Relaxed structures: B19GeAl4Sb24

A second Ge atom was put on B sites at different distances from the first, in Ge-doped B5AlSb6. All runs used one cell of 48 atoms, in which the atoms and the lattice relaxed.

B19GeAl4Sb24 (P3m1), relaxed in PBEsol:
{"group": "P3m1", "cell": {"a": 7.57, "c": 19.122}, "sites": [["Al", "1c", "2/3", "1/3", 0.8426], ["Al", "3d", 0.1686, 0.3371, 0.8387], ["B", "1a", 0, 0, 0.0176], ["B", "1b", "1/3", "2/3", 0.1719], ["B", "1b", "1/3", "2/3", 0.6488], ["B", "1c", "2/3", "1/3", 0.3329], ["B", "3d", 0.0001, 0.5001, 0.0176], ["B", "3d", 0.1685, 0.3369, 0.3297], ["B", "3d", 0.3336, 0.1668, 0.1748], ["B", "3d", 0.3399, 0.1699, 0.6534], ["B", "3d", 0.5012, 0.0025, 0.4921], ["Ge", "1a", 0, 0, 0.4938], ["Sb", "1a", 0, 0, 0.1367], ["Sb", "1a", 0, 0, 0.6279], ["Sb", "1b", "1/3", "2/3", 0.2893], ["Sb", "1b", "1/3", "2/3", 0.7676], ["Sb", "1c", "2/3", "1/3", 0.4521], ["Sb", "1c", "2/3", "1/3", 0.9802], ["Sb", "3d", 0.1668, 0.3336, 0.9787], ["Sb", "3d", 0.1824, 0.3647, 0.4475], ["Sb", "3d", 0.3341, 0.167, 0.2937], ["Sb", "3d", 0.3375, 0.1688, 0.7722], ["Sb", "3d", 0.5002, 0.0005, 0.1361], ["Sb", "3d", 0.5003, 0.0005, 0.6115]]}

B9GeAl2Sb12 (Cm), close pair, relaxed in PBEsol (doubtful: the cells may differ in a second way, such as a distortion that only some of them made, so their differences needn't come from the stated change):
{"group": "Cm", "cell": {"a": 12.922, "b": 7.501, "c": 19.662, "beta": 91.16}, "sites": [["Al", "2a", 0.3331, 0.5, 0.8314], ["Al", "2a", 0.3531, 0, 0.8538], ["Al", "4b", 0.0473, 0.3128, 0.8476], ["B", "2a", 0.0059, 0.5, 0.485], ["B", "2a", 0.1652, 0, 0.1736], ["B", "2a", 0.1665, 0.5, 0.175], ["B", "2a", 0.1773, 0.5, 0.6384], ["B", "2a", 0.3365, 0, 0.3297], ["B", "2a", 0.3377, 0.5, 0.329], ["B", "2a", 0.4928, 0.5, 0.0213], ["B", "2a", 0.4945, 0, 0.0286], ["B", "4b", 0.0871, 0.2514, 0.3272], ["B", "4b", 0.2436, 0.2527, 0.0202], ["B", "4b", 0.2574, 0.2511, 0.4838], ["B", "4b", 0.4148, 0.2509, 0.1763], ["B", "4b", 0.4256, 0.2518, 0.6397], ["Ge", "2a", 0.0123, 0, 0.499], ["Ge", "2a", 0.2115, 0, 0.6968], ["Sb", "2a", 0.0093, 0.5, 0.6019], ["Sb", "2a", 0.0208, 0, 0.6312], ["Sb", "2a", 0.1442, 0, 0.8313], ["Sb", "2a", 0.1586, 0.5, 0.7564], ["Sb", "2a", 0.1691, 0, 0.2899], ["Sb", "2a", 0.1705, 0.5, 0.2892], ["Sb", "2a", 0.3267, 0.5, 0.9783], ["Sb", "2a", 0.3285, 0, 0.9885], ["Sb", "2a", 0.331, 0.5, 0.4437], ["Sb", "2a", 0.3385, 0, 0.4454], ["Sb", "2a", 0.4962, 0.5, 0.1368], ["Sb", "2a", 0.4975, 0, 0.1411], ["Sb", "4b", 0.0736, 0.2538, 0.9854], ["Sb", "4b", 0.0949, 0.2679, 0.4421], ["Sb", "4b", 0.2477, 0.2514, 0.1361], ["Sb", "4b", 0.2596, 0.2553, 0.6001], ["Sb", "4b", 0.3913, 0.2321, 0.7527], ["Sb", "4b", 0.4183, 0.2499, 0.2912]]}

B9GeAl2Sb12 (P3m1), middle pair, relaxed in PBEsol (doubtful: the cells may differ in a second way, such as a distortion that only some of them made, so their differences needn't come from the stated change):
{"group": "P3m1", "cell": {"a": 7.531, "c": 19.505}, "sites": [["Al", "1c", "2/3", "1/3", 0.8373], ["Al", "3d", 0.1319, 0.2638, 0.8453], ["B", "1a", 0, 0, 0.0264], ["B", "1b", "1/3", "2/3", 0.1708], ["B", "1c", "2/3", "1/3", 0.3314], ["B", "3d", 0.1683, 0.3367, 0.3273], ["B", "3d", 0.3349, 0.1674, 0.1759], ["B", "3d", 0.3453, 0.1727, 0.6442], ["B", "3d", 0.5003, 0.0006, 0.4867], ["B", "3d", 0.5009, 0.0019, 0.0191], ["Ge", "1a", 0, 0, 0.4925], ["Ge", "1b", "1/3", "2/3", 0.6812], ["Sb", "1a", 0, 0, 0.1404], ["Sb", "1a", 0, 0, 0.6248], ["Sb", "1b", "1/3", "2/3", 0.2866], ["Sb", "1b", "1/3", "2/3", 0.829], ["Sb", "1c", "2/3", "1/3", 0.4479], ["Sb", "1c", "2/3", "1/3", 0.9784], ["Sb", "3d", 0.1639, 0.3279, 0.9841], ["Sb", "3d", 0.1805, 0.361, 0.443], ["Sb", "3d", 0.3354, 0.1677, 0.2919], ["Sb", "3d", 0.3432, 0.1716, 0.7605], ["Sb", "3d", 0.5013, 0.0025, 0.1357], ["Sb", "3d", 0.5024, 0.0048, 0.6042]]}

B9GeAl2Sb12 (Cm), far pair, relaxed in PBEsol:
{"group": "Cm", "cell": {"a": 13.237, "b": 7.649, "c": 19.182, "beta": 90.06}, "sites": [["Al", "2a", 0.3325, 0.5, 0.167], ["Al", "2a", 0.3334, 0, 0.1593], ["Al", "4b", 0.0837, 0.254, 0.1629], ["B", "2a", 0, 0.5, 0.9829], ["B", "2a", 0.1656, 0.5, 0.8276], ["B", "2a", 0.1666, 0.5, 0.3508], ["B", "2a", 0.1698, 0, 0.3457], ["B", "2a", 0.3312, 0.5, 0.6695], ["B", "2a", 0.3361, 0, 0.6635], ["B", "2a", 0.4978, 0.5, 0.9869], ["B", "2a", 0.4985, 0, 0.5045], ["B", "4b", 0.0828, 0.2576, 0.6669], ["B", "4b", 0.2507, 0.2487, 0.5068], ["B", "4b", 0.2512, 0.2535, 0.987], ["B", "4b", 0.4155, 0.2455, 0.3467], ["B", "4b", 0.417, 0.2484, 0.8245], ["Ge", "2a", 0.0001, 0, 0.507], ["Ge", "2a", 0.1669, 0, 0.8246], ["Sb", "2a", 0.0003, 0, 0.3725], ["Sb", "2a", 0.1661, 0.5, 0.2324], ["Sb", "2a", 0.1665, 0, 0.69], ["Sb", "2a", 0.1666, 0.5, 0.7097], ["Sb", "2a", 0.1678, 0, 0.2265], ["Sb", "2a", 0.3171, 0.5, 0.5513], ["Sb", "2a", 0.3334, 0.5, 0.0288], ["Sb", "2a", 0.3339, 0, 0.0215], ["Sb", "2a", 0.3347, 0, 0.5444], ["Sb", "2a", 0.4836, 0.5, 0.8689], ["Sb", "2a", 0.4997, 0, 0.8639], ["Sb", "2a", 0.4999, 0, 0.3867], ["Sb", "4b", 0.0832, 0.251, 0.0228], ["Sb", "4b", 0.0908, 0.2774, 0.5492], ["Sb", "4b", 0.2503, 0.2497, 0.3874], ["Sb", "4b", 0.2583, 0.2743, 0.8696], ["Sb", "4b", 0.4162, 0.245, 0.2283], ["Sb", "4b", 0.4163, 0.2494, 0.7051]]}
